Relaxed structures: AuAsTe2

Films of AuAsTe2 with (11-20) faces were cut to different thicknesses. Each has the bulk's composition, and bare surfaces. Indices refer to the conventional cell of the ordered crystal (P3m1). The in-plane lattice was held at the bulk's, and all atoms relaxed.

The (11-20) surface of AuAsTe2 (P3m1), 4.7 Å film, relaxed in PBEsol (VASP):
8
Lattice="6.4386 0 0 0 8.1054 0 0 0 15.339" pbc="T T F"
Te 0.797 6.854 6.262
As 3.385 6.944 6.484
Te 3.906 1.452 6.652
Au 6.399 0.961 7.402
Au 6.399 5.014 7.937
Te 3.906 5.504 8.687
As 3.385 2.891 8.855
Te 0.797 2.801 9.077

The (11-20) surface of AuAsTe2 (P3m1), 7.0 Å film, relaxed in PBEsol (VASP):
12
Lattice="6.4386 0 0 0 8.1054 0 0 0 17.678" pbc="T T F"
Te 0.798 6.679 6.357
As 3.389 6.84 6.508
Te 3.881 1.28 6.629
Au 6.412 0.878 7.329
As 3.314 2.62 8.839
Te 0.718 2.948 8.839
Te 3.913 5.709 8.839
Au 0.117 6 8.839
Au 6.412 0.878 10.349
Te 3.881 1.28 11.049
As 3.389 6.84 11.171
Te 0.798 6.679 11.321

The (11-20) surface of AuAsTe2 (P3m1), 9.4 Å film, relaxed in PBEsol (VASP):
16
Lattice="6.4386 0 0 0 8.1054 0 0 0 20.0171" pbc="T T F"
Te 3.838 1.076 6.53
Te 0.79 6.722 6.544
As 3.33 6.658 6.951
Au 6.356 0.968 7.318
As 3.353 2.96 8.376
Au 0.134 5.485 8.825
Te 0.771 2.859 8.914
Te 3.964 5.693 9.416
Te 3.964 1.64 10.601
Te 0.771 6.912 11.103
Au 0.134 1.432 11.192
As 3.353 7.012 11.641
Au 6.356 5.021 12.699
As 3.33 2.606 13.066
Te 0.79 2.67 13.473
Te 3.838 5.129 13.487
